Crystal record: CuAu3Ag8 (C2/m)

This crystal was modelled from AuAg2 (Immm) by replacing 25% of the Au by Cu in an ordered pattern.

The geometry is from r2SCAN (500 eV cutoff) under symmetry constraints. Values from PBEsol, r2SCAN+D3(BJ)+SOC and the machine-learned potential MACE-MPA-0 follow a separate relaxation.

Computing times, on virtual CPUs of a shared AMD EPYC server
Method | k-points | One run
r2SCAN | 6×5×5 | 1.7 min on 1 CPU
PBEsol | 6×5×5 | 74 s on 1 CPU
r2SCAN+D3(BJ)+SOC | 6×5×5 | 66 s on 4 CPUs
MACE-MPA-0 | n/a | under 1 s on 1 CPU
One run is the wall time to compute the 12-atom cell from scratch, at fixed geometry with those k-points, plus any analysis of its bands, orbitals and charges, which differs between methods.

The density of states is a broadened average over interpolated bands, and can be 20% or more from the value at the Fermi level itself.

Method | Formation energy (eV/atom) | Volume per atom (Å³) | Bulk modulus (GPa) | Density of states within 0.4 eV of E_F (states/eV per atom)
r2SCAN | −0.023 | 16.88 | n/a | 0.25
PBEsol | −0.015 | 16.31 | 136 | 0.25
r2SCAN+D3(BJ)+SOC | −0.020 | 16.43 | n/a | 0.24
MACE-MPA-0 | −0.013 | 17.55 | 95 | n/a

It has no band gap in r2SCAN.

At 0 K, r2SCAN finds no imaginary vibration at the zone centre.

The crystal is monoclinic (C2/m). Its primitive cell in extended XYZ format, in Å:
12
Lattice="2.8605 4.1391 0 -4.286 2.0662 4.2835 4.286 -2.0662 4.2835" pbc="T T T"
Ag 2.885 -0.012 2.872
Ag 1.43 2.07 7.16
Ag -0.025 4.151 2.872
Ag 0 0 2.819
Ag 0 0 5.748
Ag 2.885 -0.012 5.695
Ag 1.43 2.07 1.407
Ag -0.025 4.151 5.695
Cu 0 0 0
Au -1.506 2.06 4.284
Au 1.43 2.07 4.284
Au 4.367 2.079 4.284